Relaxed structures: ZrPtS3Te

In ZrPtS3Te, a fraction x of the Te atoms was replaced by Se. Every composition used one cell of 12 atoms with 2 of these sites, and the atoms and the lattice relaxed.

ZrPtS3Te (P3m1), relaxed in r2SCAN+D3(BJ) (VASP):
{"group": "P3m1", "cell": {"a": 3.718, "c": 11.441}, "sites": [["Pt", "1c", "2/3", "1/3", 0.4836], ["S", "1a", 0, 0, 0.3775], ["S", "1a", 0, 0, 0.8842], ["S", "1b", "1/3", "2/3", 0.1327], ["Te", "1b", "1/3", "2/3", 0.6119], ["Zr", "1c", "2/3", "1/3", 0.0102]]}

ZrPtS3Te (started in P3m1), relaxed in rev-vdW-DF2 (VASP) (doubtful: it relaxed to a cell whose proportions differ from the given one's by over 8%):
{"group": "Cm", "cell": {"a": 6.445, "b": 3.721, "c": 11.315, "beta": 90.02}, "sites": [["Pt", "2a", 0.3334, 0, 0.5171], ["S", "2a", 0, 0, 0.8647], ["S", "2a", 0.1666, 0.5, 0.1187], ["S", "2a", 0.1667, 0.5, 0.625], ["Te", "2a", 0.5, 0.5, 0.3846], ["Zr", "2a", 0.3333, 0, 0.99]]}

Zr2Pt2S6TeSe (Cm), relaxed in rev-vdW-DF2 (VASP) (doubtful: it relaxed to a cell whose proportions differ from the given one's by over 8%):
{"group": "Cm", "cell": {"a": 23.404, "b": 3.682, "c": 6.377, "beta": 105.79}, "sites": [["Pt", "2a", 0.2564, 0.5, 0.4202], ["Pt", "2a", 0.2568, 0, 0.927], ["S", "2a", 0.0611, 0, 0.394], ["S", "2a", 0.0614, 0.5, 0.8945], ["S", "2a", 0.3085, 0, 0.6429], ["S", "2a", 0.3127, 0.5, 0.1454], ["S", "2a", 0.432, 0.5, 0.932], ["S", "2a", 0.4323, 0, 0.4318], ["Se", "2a", 0.1978, 0, 0.1973], ["Te", "2a", 0.189, 0.5, 0.6899], ["Zr", "2a", 0.4958, 0.5, 0.6627], ["Zr", "2a", 0.4963, 0, 0.1622]]}

ZrPtS3Se (P3m1), relaxed in r2SCAN+D3(BJ) (VASP):
{"group": "P3m1", "cell": {"a": 3.641, "c": 11.197}, "sites": [["Pt", "1a", 0, 0, 0.5072], ["S", "1b", "1/3", "2/3", 0.1269], ["S", "1b", "1/3", "2/3", 0.6141], ["S", "1c", "2/3", "1/3", 0.8667], ["Se", "1c", "2/3", "1/3", 0.389], ["Zr", "1a", 0, 0, 0.9961]]}
